Relaxed structures: MgCu2O3

The amount of Na in MgCu2O3 was varied, by putting it in place of one Cu atom in cells of 24 and 12 atoms. In each cell the atoms and the lattice relaxed.

MgCu2O3 (Pmmn), relaxed in r2SCAN+D3(BJ):
{"group": "Pmmn", "origin": 2, "cell": {"a": 4.012, "b": 9.275, "c": 3.145}, "sites": [["Cu", "4e", 0.25, 0.5864, 0.8317], ["Mg", "2a", 0.25, 0.25, 0.6268], ["O", "2b", 0.25, 0.75, 0.4716], ["O", "4e", 0.25, 0.0958, 0.1225]]}

Na substituting for Cu in MgCu2O3 (Pmmn), 12.5% Na, relaxed in r2SCAN:
24
Lattice="-4.0318 -0.0466 -3.1738 4.0318 -0.0466 -3.1738 0 -9.3763 -0.1362" pbc="T T T"
Cu 0 -3.242 -5.858
Na 0 -6.396 -5.73
Mg 0 -0.101 -5.207
O 0 -4.556 -4.57
Mg -2.01 -4.734 -4.422
Mg 2.01 -4.734 -4.422
Cu -2.06 -7.887 -3.853
Cu 2.06 -7.887 -3.853
O 0 -7.887 -3.738
Cu -2.002 -1.582 -3.716
Cu 2.002 -1.582 -3.716
O 0 -1.447 -3.552
O -1.846 -6.201 -2.91
O 1.846 -6.201 -2.91
O -2.094 -3.291 -2.845
O 2.094 -3.291 -2.845
Cu 0 -3.234 -2.751
Cu 0 -6.242 -2.732
Mg 0 -9.402 -2.139
O -2.032 -9.385 -1.797
O 2.032 -9.385 -1.797
O 0 -4.781 -1.557
O 0 -8.071 -0.597
O 0 -1.49 -0.425

Na substituting for Cu in MgCu2O3 (Pmmn), 12.5% Na, relaxed in PBEsol:
24
Lattice="-4.0309 -0.0456 -3.1876 4.0309 -0.0456 -3.1876 0 -9.3631 -0.134" pbc="T T T"
Cu 0 -3.235 -5.89
Na 0 -6.401 -5.728
Mg 0 -0.113 -5.234
O 0 -4.537 -4.592
Mg -2.013 -4.717 -4.441
Mg 2.013 -4.717 -4.441
Cu -2.063 -7.872 -3.861
Cu 2.063 -7.872 -3.861
O 0 -7.879 -3.743
Cu -2.001 -1.581 -3.733
Cu 2.001 -1.581 -3.733
O 0 -1.451 -3.56
O -1.847 -6.193 -2.935
O 1.847 -6.193 -2.935
O -2.097 -3.282 -2.865
O 2.097 -3.282 -2.865
Cu 0 -3.234 -2.777
Cu 0 -6.23 -2.749
Mg 0 -9.386 -2.15
O -2.034 -9.37 -1.774
O 2.034 -9.37 -1.774
O 0 -4.76 -1.586
O 0 -8.068 -0.59
O 0 -1.493 -0.429

Na substituting for Cu in MgCu2O3 (Pmmn), 12.5% Na, relaxed in r2SCAN+D3(BJ):
24
Lattice="-4.0234 -0.0445 -3.1402 4.0234 -0.0445 -3.1402 0 -9.2986 -0.1295" pbc="T T T"
Cu 0 -3.212 -5.782
Na 0 -6.335 -5.664
Mg 0 -0.094 -5.175
O 0 -4.518 -4.488
Mg -2.004 -4.697 -4.349
Mg 2.004 -4.697 -4.349
Cu -2.055 -7.816 -3.823
Cu 2.055 -7.816 -3.823
O 0 -7.82 -3.715
Cu -1.998 -1.57 -3.697
Cu 1.998 -1.57 -3.697
O 0 -1.439 -3.541
O -1.844 -6.152 -2.844
O 1.844 -6.152 -2.844
O -2.086 -3.257 -2.788
O 2.086 -3.257 -2.788
Cu 0 -6.194 -2.675
Cu 0 -3.201 -2.691
Mg 0 -9.322 -2.141
O -2.027 -9.306 -1.813
O 2.027 -9.306 -1.813
O 0 -4.741 -1.489
O 0 -7.993 -0.613
O 0 -1.483 -0.446

Na substituting for Cu in MgCu2O3 (Pmmn), 12.5% Na, relaxed in HSE06:
24
Lattice="-4.0453 -0.0533 -3.1945 4.0453 -0.0533 -3.1945 0 -9.4073 -0.1564" pbc="T T T"
Cu 0 -3.277 -5.913
Na 0 -6.424 -5.823
Mg 0 -0.121 -5.221
O 0 -4.593 -4.664
Mg -2.023 -4.746 -4.483
Mg 2.023 -4.746 -4.483
Cu -2.06 -7.931 -3.871
Cu 2.06 -7.931 -3.871
O 0 -7.875 -3.761
Cu -2.002 -1.593 -3.711
Cu 2.002 -1.593 -3.711
O 0 -1.425 -3.553
O -1.822 -6.224 -2.961
O 1.822 -6.224 -2.961
O -2.185 -3.316 -2.886
O 2.185 -3.316 -2.886
Cu 0 -6.266 -2.791
Cu 0 -3.221 -2.795
Mg 0 -0.04 -1.977
O -2.042 -9.419 -1.791
O 2.042 -9.419 -1.791
O 0 -4.843 -1.636
O 0 -8.112 -0.596
O 0 -1.513 -0.409

Na substituting for Cu in MgCu2O3 (Pmmn), 25% Na, relaxed in r2SCAN:
12
Lattice="0 -0.0417 3.161 3.975 0 0 0 9.6084 -0.1217" pbc="T T T"
O 1.987 3.375 0.066
O 1.987 6.362 0.24
Cu 0 6.351 0.309
Mg 0 9.559 1.034
Na 0 2.986 1.081
O 1.987 9.553 1.451
O 0 5.141 1.682
Mg 1.987 4.774 1.792
Cu 1.987 7.989 2.486
Cu 1.987 1.555 2.621
O 0 8.066 2.631
O 0 1.298 2.721

Na substituting for Cu in MgCu2O3 (Pmmn), 25% Na, relaxed in PBEsol:
12
Lattice="0 -0.0524 3.1636 3.9841 0 0 0 9.5976 -0.1545" pbc="T T T"
O 1.992 3.388 0.055
O 1.992 6.35 0.187
Cu 0 6.316 0.252
Mg 0 9.534 1.003
Na 0 2.972 1.092
O 1.992 9.54 1.448
O 0 5.15 1.67
Mg 1.992 4.772 1.763
Cu 1.992 7.971 2.46
Cu 1.992 1.55 2.635
O 0 8.042 2.606
O 0 1.283 2.731

Na substituting for Cu in MgCu2O3 (Pmmn), 25% Na, relaxed in r2SCAN+D3(BJ):
12
Lattice="0 -0.0462 3.1323 3.9662 0 0 0 9.5459 -0.135" pbc="T T T"
O 1.983 3.356 0.08
O 1.983 6.325 0.248
Cu 0 6.313 0.313
Mg 0 9.494 0.993
Na 0 2.965 1.073
O 1.983 9.488 1.395
O 0 5.103 1.68
Mg 1.983 4.736 1.777
Cu 1.983 7.929 2.435
Cu 1.983 1.541 2.591
O 0 8.006 2.577
O 0 1.289 2.686

Na substituting for Cu in MgCu2O3 (Pmmn), 25% Na, relaxed in HSE06:
12
Lattice="0 -0.0073 3.2044 3.9578 0 0 0 9.6329 -0.0183" pbc="T T T"
O 1.979 3.333 0.066
Cu 0 6.403 0.438
O 1.979 6.399 0.359
Na 0 3.024 1.039
Mg 0 9.615 1.15
O 1.979 9.587 1.593
O 0 5.143 1.742
Mg 1.979 4.805 1.915
Cu 1.979 1.577 2.635
Cu 1.979 8.045 2.645
O 0 1.335 2.735
O 0 8.119 2.78
